Relaxed structures: CoVS3

Superlattices of CoVS3 and CoVSe3 were built with (010) interfaces. Each has n planes of S and then n of Se, and n was varied. Indices refer to the conventional cell of the ordered crystal (P21/m). Each stands free: its atoms and lattice relaxed, so the two kinds of layer share one in-plane lattice. The two pure crystals are given unstrained, in the same structure.

CoVS3 (P21/m), relaxed in PBEsol (VASP):
{"group": "P2_1/m", "cell": {"a": 5.953, "b": 3.227, "c": 7.744, "beta": 105.75}, "sites": [["Co", "2e", 0.2666, 0.75, 0.5131], ["S", "2e", 0.0295, 0.25, 0.348], ["S", "2e", 0.2626, 0.25, 0.9898], ["S", "2e", 0.4865, 0.25, 0.6551], ["V", "2e", 0.1271, 0.75, 0.1493]]}

CoVS3 (P21/m), relaxed in optPBE-vdW (VASP):
{"group": "P2_1/m", "cell": {"a": 6.037, "b": 3.306, "c": 8.016, "beta": 105.62}, "sites": [["Co", "2e", 0.2685, 0.75, 0.5128], ["S", "2e", 0.0308, 0.25, 0.3465], ["S", "2e", 0.2601, 0.25, 0.9944], ["S", "2e", 0.4861, 0.25, 0.6541], ["V", "2e", 0.1255, 0.75, 0.1466]]}

Co2V2Se3S3 (Pm), 1 + 1 superlattice, relaxed in PBEsol (VASP):
{"group": "Pm", "cell": {"a": 6.126, "b": 3.313, "c": 7.987, "beta": 107.13}, "sites": [["Co", "1a", 0.2791, 0, 0.5065], ["Co", "1b", 0.7518, 0.5, 0.4905], ["S", "1b", 0.0349, 0.5, 0.3542], ["S", "1b", 0.2399, 0.5, 0.0066], ["S", "1b", 0.5007, 0.5, 0.6367], ["Se", "1a", 0.5273, 0, 0.329], ["Se", "1a", 0.7026, 0, 0.0057], ["Se", "1a", 0.9962, 0, 0.6657], ["V", "1a", 0.1055, 0, 0.154], ["V", "1b", 0.862, 0.5, 0.8511]]}

Co2V2Se3S3 (Pm), 1 + 1 superlattice, relaxed in optPBE-vdW (VASP):
{"group": "Pm", "cell": {"a": 6.224, "b": 3.393, "c": 8.271, "beta": 106.89}, "sites": [["Co", "1a", 0.2824, 0, 0.5067], ["Co", "1b", 0.7507, 0.5, 0.4914], ["S", "1b", 0.0369, 0.5, 0.3523], ["S", "1b", 0.2348, 0.5, 0.0094], ["S", "1b", 0.5011, 0.5, 0.6375], ["Se", "1a", 0.529, 0, 0.3316], ["Se", "1a", 0.7048, 0, 0.002], ["Se", "1a", 0.9949, 0, 0.6661], ["V", "1a", 0.1029, 0, 0.1513], ["V", "1b", 0.8625, 0.5, 0.8518]]}

Co2V2Se3S3 (P-1), 2 + 2 superlattice, relaxed in PBEsol (VASP):
{"group": "P-1", "cell": {"a": 6.11, "b": 6.67, "c": 7.911, "alpha": 89.67, "beta": 74.11, "gamma": 89.95}, "sites": [["Co", "2i", 0.2623, 0.8844, 0.4929], ["Co", "2i", 0.2689, 0.3641, 0.4905], ["S", "2i", 0.0232, 0.1259, 0.6505], ["S", "2i", 0.255, 0.1233, 0.0187], ["S", "2i", 0.489, 0.1195, 0.3513], ["Se", "2i", 0.0238, 0.6213, 0.6602], ["Se", "2i", 0.2739, 0.6269, 0.9947], ["Se", "2i", 0.4761, 0.6299, 0.3358], ["V", "2i", 0.1157, 0.3389, 0.8474], ["V", "2i", 0.1272, 0.905, 0.8481]]}

Co2V2Se3S3 (P-1), 2 + 2 superlattice, relaxed in optPBE-vdW (VASP):
{"group": "P-1", "cell": {"a": 6.212, "b": 6.817, "c": 8.229, "alpha": 89.44, "beta": 74.17, "gamma": 89.78}, "sites": [["Co", "2i", 0.2656, 0.8829, 0.4948], ["Co", "2i", 0.2685, 0.3653, 0.4916], ["S", "2i", 0.0239, 0.1252, 0.6513], ["S", "2i", 0.2535, 0.1239, 0.015], ["S", "2i", 0.4868, 0.1194, 0.352], ["Se", "2i", 0.0237, 0.6206, 0.6608], ["Se", "2i", 0.267, 0.6267, 0.9904], ["Se", "2i", 0.4755, 0.6301, 0.3384], ["V", "2i", 0.1127, 0.3322, 0.8454], ["V", "2i", 0.124, 0.9099, 0.85]]}

CoVSe3 (P21/m), relaxed in PBEsol (VASP):
{"group": "P2_1/m", "cell": {"a": 6.321, "b": 3.415, "c": 8.047, "beta": 106.44}, "sites": [["Co", "2e", 0.2646, 0.75, 0.5065], ["Se", "2e", 0.0233, 0.25, 0.3451], ["Se", "2e", 0.2672, 0.25, 0.9914], ["Se", "2e", 0.4838, 0.25, 0.6576], ["V", "2e", 0.1237, 0.75, 0.1501]]}

CoVSe3 (P21/m), relaxed in optPBE-vdW (VASP):
{"group": "P2_1/m", "cell": {"a": 6.431, "b": 3.499, "c": 8.343, "beta": 106.25}, "sites": [["Co", "2e", 0.2668, 0.75, 0.505], ["Se", "2e", 0.0245, 0.25, 0.3441], ["Se", "2e", 0.2632, 0.25, 0.9958], ["Se", "2e", 0.4821, 0.25, 0.6567], ["V", "2e", 0.1222, 0.75, 0.1504]]}
